Li3PSe4 (Pmn21)

Li3PSe4 was built from Cu3PSe4 (Pmn21) by replacing Cu by Li.

r2SCAN: meta-GGA DFT, gave the structure
HSE06: hybrid DFT, relaxed for itself
PBEsol: plane-wave DFT, relaxed for itself
PET-OMAD-S: machine-learned potential, relaxed for itself

Computing times, on virtual CPUs of a shared AMD EPYC server
Method | k-points | One run
r2SCAN | 4×4×4 | 2 min on 1 CPU
PBEsol | 4×4×4 | 69 s on 1 CPU
PBE0 | 3×3×3 | 81 s on 2 CPUs
HSE06 | 3×3×3 | 75 s on 2 CPUs
PET-OMAD-S | n/a | under 1 s on 1 CPU
One run is the wall time to compute the 16-atom cell from scratch, at fixed geometry with those k-points, plus any analysis of its bands, orbitals and charges, which differs between methods. Semilocal runs correct the energies, forces and stresses of PBE0 and HSE06 for a coarse k-mesh, and a single run's time leaves them out.

The formation energy's elemental references include orthorhombic P. The HSE06 k-mesh is coarse, which can put its gap about 0.05 eV off.

data_Li3PSe4
_symmetry_space_group_name_H-M 'Pmn21'
_symmetry_Int_Tables_number 31
_cell_length_a 8.185
_cell_length_b 6.921
_cell_length_c 6.55
_cell_angle_alpha 90
_cell_angle_beta 90
_cell_angle_gamma 90
loop_
_atom_site_label
_atom_site_fract_x
_atom_site_fract_y
_atom_site_fract_z
P1 0 0.1839 0.5061
Li1 0 0.8547 0.9937
Li2 0.258 0.312 0.0083
Se1 0 0.8837 0.3915
Se2 0 0.1948 0.8443
Se3 0.2218 0.3337 0.3952

Li has 4 Se at 2.50 to 2.70 Å; P has 4 Se at 2.21 to 2.22 Å.

Property | r2SCAN | HSE06 | PBEsol | PET-OMAD-S
Band gap (eV) | 2.26 | 2.92 | 1.83 | n/a
Formation energy (eV/atom) | −0.900 | −0.879 | −0.751 | −0.754
Volume per atom (Å³) | 23.19 | 23.19 | 22.60 | 22.56
Mean static permittivity | n/a | n/a | 7.5 | n/a
Bulk modulus (GPa) | 28 | n/a | 27 | 27
Harmonic-mean electron mass (m_e) | n/a | n/a | 0.631 | n/a

In r2SCAN the gap is indirect; the valence edge is mainly Se p; the conduction edge is mainly Se p and P s.

At 0 K, PBEsol finds no imaginary vibration at the zone centre.